MnFePb (P63/mmc)

MnFePb was derived from MnCoPb (P63/mmc; itself made from MnCoGe by substitution) by replacing Co by Fe.

How was it computed?
The geometry is from PBE (GPAW, 650 eV cutoff) under symmetry constraints. Values from the machine-learned potential MACE-MPA-0 and AM05 (VASP) follow a separate relaxation.

Computing times, on virtual CPUs of a shared server
Method | k-points | One run
PBE (GPAW) | 9×9×6 | 2.2 min on 8 CPUs
AM05 (VASP) | 9×9×6 | not given
MACE-MPA-0 | n/a | under 1 s on 1 CPU
One run is the wall time to compute the 6-atom cell from scratch, at fixed geometry with those k-points, plus any analysis of its bands, orbitals and charges, which differs between methods.

A machine-learned potential finds that this structure, once disturbed, distorts and gains at least 79 meV per atom. The density of states is a broadened average over interpolated bands, and can be 20% or more from the value at the Fermi level itself. The formation energy's elemental references include antiferromagnetic fcc Mn. Bulk MnFePb was computed with parallel spins. At its relaxed geometry under PBE, one antiparallel start ends about 65 meV per magnetic atom higher, and no other order was tried.

Where are the atoms?
The crystal is hexagonal (P63/mmc). Its primitive cell in POSCAR format:
MnFePb
1.0
4.5503 0 0
-2.2752 3.9407 0
0 0 5.5819
Mn Fe Pb
2 2 2
Direct
0 0 0
0 0 0.5
0.3333 0.6667 0.75
0.6667 0.3333 0.25
0.6667 0.3333 0.75
0.3333 0.6667 0.25

What is known of its stability?
At 0 K, MACE-MPA-0 finds it unstable, with imaginary vibration at the zone centre (down to 41i cm⁻¹). In PBE it is unstable against its elements.

What does the calculation predict?
Property | PBE | MACE-MPA-0 | AM05
Formation energy (eV/atom) | 0.537 | 0.480 | 0.539
Spin moment per atom (μB) | 1.86 | n/a | 1.66
Volume per atom (Å³) | 16.68 | 17.06 | 15.43
Density of states at E_F (states/eV per atom) | 1.45 | n/a | 1.46

It has no band gap in PBE, and the states at the Fermi level are mainly Fe d and Mn d.